Relaxed structures: PdSeO3

Sheets with different numbers of (001) layers were taken from layered PdSeO3, stacked as in the bulk. Each sheet stands free in vacuum, and its atoms and in-plane lattice relaxed.

PdSeO3 (P21/m), relaxed in rev-vdW-DF2 (VASP):
{"group": "P2_1/m", "cell": {"a": 3.882, "b": 6.443, "c": 6.056, "beta": 95.29}, "sites": [["O", "2e", 0.2071, 0.75, 0.5567], ["O", "4f", 0.2165, 0.0384, 0.2047], ["Pd", "2d", 0.5, 0, 0.5], ["Se", "2e", 0.054, 0.75, 0.8377]]}

A sheet of PdSeO3 (P21/m), 1 layer, relaxed in rev-vdW-DF2 (VASP):
10
Lattice="6.3764 0 0 0 3.9036 0 0 0 17.0737" pbc="T T F"
Se 4.782 0.256 6.507
O 3.41 3.161 6.742
O 6.155 3.161 6.742
O 4.782 1.053 8.171
Pd 0 2.233 8.537
Pd 3.188 2.233 8.537
O 1.594 3.413 8.903
O 0.221 1.305 10.331
O 2.967 1.305 10.331
Se 1.594 0.307 10.567

A sheet of PdSeO3 (P21/m), 2 layers, relaxed in rev-vdW-DF2 (VASP):
20
Lattice="6.3654 0 0 0 3.8835 0 0 0 23.1045" pbc="T T F"
Se 4.774 0.162 6.443
O 3.401 3.047 6.675
O 6.147 3.047 6.675
O 4.774 0.949 8.112
Pd 0.006 2.129 8.475
Pd 3.176 2.129 8.475
O 1.591 3.318 8.841
O 0.228 1.212 10.273
O 2.954 1.212 10.273
Se 1.591 0.187 10.536
Se 4.774 0.932 12.568
O 3.411 3.79 12.832
O 6.137 3.79 12.832
O 4.774 1.684 14.263
Pd 3.189 2.873 14.63
Pd 6.359 2.873 14.63
O 1.591 0.17 14.992
O 0.218 1.956 16.43
O 2.964 1.956 16.43
Se 1.591 0.956 16.661
